Trigonal VMoP2 from first principles

VMoP2 was built from WMoP2 (Cc; itself made from MoN by substitution) by rearranging the Mo and W atoms into a pattern of space group P-3m1, then replacing W by V.

We optimised the atoms and lattice with plane-wave PBEsol in Quantum ESPRESSO, keeping the symmetry. For comparison we relaxed it with the machine-learned potential PET-MAD-S 1.6.

Computing times, on virtual CPUs of a shared server
Method | k-points | One run
PBEsol (Quantum ESPRESSO) | 14×14×6 | 1.9 min on 2 CPUs
MS2 (VASP) | 14×14×6 | not given
PET-MAD-S 1.6 | n/a | under 1 s on 1 CPU
One run is the wall time to compute the 4-atom cell from scratch, at fixed geometry with those k-points, plus any analysis of its bands, orbitals and charges, which differs between methods.

The density of states is a broadened average over interpolated bands, and can be 20% or more from the value at the Fermi level itself. The formation energy's elemental references include orthorhombic P. The Fermi velocity is from interpolated bands, which at times puts it 10 to 20% too low.

Formation energy (eV/atom): PBEsol gives −0.843, PET-MAD-S 1.6 gives −0.789
Volume per atom (Å³): PBEsol gives 13.46, PET-MAD-S 1.6 gives 13.83
Bulk modulus (GPa): PET-MAD-S 1.6 gives 201
Density of states at E_F (states/eV per atom): PBEsol gives 0.44
Mean Fermi velocity (10⁵ m/s): PBEsol gives 4.0

It has no band gap in PBEsol, and the states at the Fermi level are mainly V d and Mo d.

At 0 K, PET-MAD-S 1.6 finds no imaginary vibration in a supercell of 16 atoms.

The crystal is trigonal, P-3m1 (No. 164), with a = 3.132 Å, c = 6.337 Å. Its sites are P 2d (2/3, 1/3, 0.241); Mo 1b (0, 0, 1/2); V 1a (0, 0, 0).